Orthorhombic Mg2ZrO4 from first principles

The starting structure is that of Mg2TiO4 (Imma), with Ti replaced by Zr.

We optimised the atoms and lattice with plane-wave PBEsol in VASP, keeping the symmetry. We then ran the hybrid HSE06@PBE (GPAW) on the result. For comparison we relaxed it with the machine-learned potential MACE-MPA-0.

Computing times, on virtual CPUs of a shared server
Method | k-points | One run
PBEsol (VASP) | 6×6×6 | not given
HSE06@PBE (GPAW) | 3×3×3 | 3.4 min on 6 CPUs
MACE-MPA-0 | n/a | under 1 s on 1 CPU
One run is the wall time to compute the 14-atom cell from scratch, at fixed geometry with those k-points, plus any analysis of its bands, orbitals and charges, which differs between methods.

The crystal is orthorhombic (Imma). Its primitive cell in POSCAR format:
Mg2ZrO4
1.0
3.1532 -3.0237 -4.3261
-3.1532 3.0237 -4.3261
3.1532 3.0237 4.3261
O Mg Zr
8 4 2
Direct
0.2465 0.2648 0.5184
0.2465 0.7281 0.9816
0.7794 0.2613 0.5181
0.2432 0.2613 0.9819
0.7568 0.7387 0.0181
0.7535 0.2719 0.0184
0.2206 0.7387 0.4819
0.7535 0.7352 0.4816
0.3847 0.1347 0.25
0 0.5 0
0 0 0.5
0.6153 0.8653 0.75
0.5 0.5 0
0 0.5 0.5

Zr has 6 O at 2.07 to 2.11 Å.

At 0 K, MACE-MPA-0 finds no imaginary vibration at the zone centre.

Property | Method and value
Band gap (eV) | PBEsol gives 3.87, HSE06@PBE gives 5.89
Formation energy (eV/atom) | PBEsol gives −3.060, MACE-MPA-0 gives −3.066
Volume per atom (Å³) | PBEsol gives 11.78, MACE-MPA-0 gives 12.22
Bulk modulus (GPa) | MACE-MPA-0 gives 140
Harmonic-mean electron mass (m_e) | PBEsol gives 1.134

In PBEsol the gap is nearly direct; the valence edge is mainly O p; the conduction edge is mainly Zr d.